Relaxed structures: TiSi3C4

In TiSi3C4, every Ti atom was replaced by Zr or Hf. Each began in the structure of TiSi3C4, and the atoms and the lattice relaxed within its symmetry.

ZrSi3C4 (P-4m2), relaxed in PBEsol:
{"group": "P-4m2", "cell": {"a": 3.186, "c": 9.203}, "sites": [["C", "2g", 0, 0.5, 0.155], ["C", "2g", 0, 0.5, 0.6149], ["Si", "1d", 0, 0, 0.5], ["Si", "2f", 0.5, 0.5, 0.2677], ["Zr", "1a", 0, 0, 0]]}

HfSi3C4 (P-4m2), relaxed in r2SCAN:
{"group": "P-4m2", "cell": {"a": 3.187, "c": 9.171}, "sites": [["C", "2g", 0, 0.5, 0.1527], ["C", "2g", 0, 0.5, 0.6156], ["Hf", "1a", 0, 0, 0], ["Si", "1d", 0, 0, 0.5], ["Si", "2f", 0.5, 0.5, 0.2665]]}

HfSi3C4 (P-4m2), held on the lattice of TiSi3C4, relaxed in r2SCAN:
{"group": "P-4m2", "cell": {"a": 3.131, "c": 8.992}, "sites": [["C", "2g", 0, 0.5, 0.1537], ["C", "2g", 0, 0.5, 0.6154], ["Hf", "1a", 0, 0, 0], ["Si", "1d", 0, 0, 0.5], ["Si", "2f", 0.5, 0.5, 0.267]]}
